Trigonal KRhSSe from first principles

KRhSSe was modelled from NaRhSSe (R3m) by replacing Na by K.

How was it computed?
VASP relaxed the cell in r2SCAN, with PBE PAW potentials (S, K_sv, Se, Rh_pv), a 520 eV cutoff, Gaussian smearing of 0.02 eV. That geometry also served for the hybrid HSE06 (VASP).

Computing times, on virtual CPUs of a shared Intel Xeon server
Method | k-points | One run
r2SCAN (VASP) | 9×9×9 | not given
MS2 (GPAW) | 9×9×9 | 10 min on 2 CPUs
HSE06 (VASP) | 5×5×5 | not given
DSH (VASP) | 5×5×5 | not given
PBEsol+DMFT (w2dynamics) | 10×10×10 | not given
One run is the wall time to compute the 4-atom cell from scratch, at fixed geometry with those k-points, plus any analysis of its bands, orbitals and charges, which differs between methods. One run of DSH (VASP) leaves out the run for its permittivity. DMFT's k-points and times are for primitive cells, which can have fewer atoms, and one run covers its bands and all the iterations of its loop.

The formation energy's elemental references include the S8 molecule. For the thermal conductivity, force constants were fitted to randomly displaced supercells, with k-meshes of their own, for the phonons' Boltzmann equation with three-phonon, four-phonon and isotope scattering. The crystal is perfect, ordered and at its 0 K volume, and conduction and scattering by electrons are left out. With r2SCAN or PBEsol, half of about 90 measured crystals came within a fifth and nine in ten within a factor of 2, not counting the softest and most anharmonic, for which no value is given. Where no program gave Born charges under r2SCAN, PBEsol's were used, which in eleven tests changed a value by up to 4%. A random alloy can conduct several times less than an ordered one, and tens of times less if its masses differ widely. A learned potential lacks long-range dipole forces, and is typically 10 to 25% from DFT.

Where are the atoms?
data_KRhSSe
_symmetry_space_group_name_H-M 'R3m'
_symmetry_Int_Tables_number 160
_cell_length_a 3.748
_cell_length_b 3.748
_cell_length_c 21.334
_cell_angle_alpha 90
_cell_angle_beta 90
_cell_angle_gamma 120
loop_
_atom_site_label
_atom_site_fract_x
_atom_site_fract_y
_atom_site_fract_z
K1 0 0 0.9977
S1 0 0 0.7709
Se1 0 0 0.5501
Rh1 0 0 0.1584

What does the calculation predict?
Property | Method and value
Band gap (eV) | r2SCAN gives 1.19, HSE06 gives 2.05
Formation energy (eV/atom) | r2SCAN gives −0.890
Volume per atom (Å³) | r2SCAN gives 21.63
Mean lattice thermal conductivity at 300 K (W/(m K)) | r2SCAN gives 7.96

In r2SCAN the gap is indirect; the valence edge is mainly Rh d; the conduction edge is mainly Rh d. N12 in the program VASP disagrees on the formation energy, giving −0.644 eV/atom. Dynamical mean-field theory (PBEsol+DMFT in w2dynamics; U = 4.5 eV and J = 0.67 eV on Rh d; a static U of 3 eV on S p and 3 eV on Se p) describes the paramagnet at 600 K. Such results depend on U and J, and a gap is typically 0.6 eV off. The paramagnet is an insulator, whose states are 48% Rh d just below the gap and 45% just above. It has a gap of about 1.4 eV and no large unscreened d moment.

What is known of its stability?
At 0 K, r2SCAN finds no imaginary vibration at the zone centre.